Computed properties of NaLi2Ga3S3Se3 (P31m)

NaLi2Ga3S3Se3 was derived from LiGaSSe (P3m1; itself made from FeS by substitution) by replacing 33.3% of the Li by Na in an ordered pattern.

How was it computed?
Structure relaxed by PBE in the program GPAW. Also run on that structure: the hybrid PBE0 (VASP). Relaxed separately: the machine-learned potential MACE-MPA-0.

Computing times, on virtual CPUs of a shared server
Method | k-points | One run
PBE (GPAW) | 4×4×4 | 61 s on 2 CPUs
r2SCAN+D4 (VASP) | 4×4×4 | not given
PBE0 (VASP) | 2×3×3 | not given
MACE-MPA-0 | n/a | under 1 s on 1 CPU
One run is the wall time to compute the 12-atom cell from scratch, at fixed geometry with those k-points, plus any analysis of its bands, orbitals and charges, which differs between methods.

The PBE0 k-mesh misses a band edge, which was reached by a step of 0.48 eV along the PBE bands. The formation energy's elemental references include the S8 molecule. In PBE, the conduction edge lies off the points of symmetry and was only roughly located, which at times puts the electron mass 10% or more off.

Where are the atoms?
data_NaLi2Ga3S3Se3
_symmetry_space_group_name_H-M 'P31m'
_symmetry_Int_Tables_number 157
_cell_length_a 6.394
_cell_length_b 6.394
_cell_length_c 6.512
_cell_angle_alpha 90
_cell_angle_beta 90
_cell_angle_gamma 120
loop_
_atom_site_label
_atom_site_fract_x
_atom_site_fract_y
_atom_site_fract_z
Na1 0 0 0.508
Li1 0.3333 0.6667 0.5216
S1 0 0.3386 0.7761
Ga1 0 0 0.9945
Ga2 0.3333 0.6667 0.9894
Se1 0 0.6615 0.2158

What does the calculation predict?
Property | PBE | PBE0 | MACE-MPA-0
Band gap (eV) | 0.90 | 2.42 | n/a
Formation energy (eV/atom) | −0.788 | n/a | −0.782
Volume per atom (Å³) | 19.22 | n/a | 18.99
Bulk modulus (GPa) | 49 | n/a | 46
Harmonic-mean electron mass (m_e) | 0.417 | n/a | n/a
Shear modulus (GPa) | 22 | n/a | 20

In PBE the gap is indirect; the valence edge is mainly Se p.

What is known of its stability?
At 0 K, PBE finds no imaginary vibration at the zone centre. Its PBE energy of mixing from LiGaSSe and NaGaSSe in the P3m1 structure is +12 meV/atom.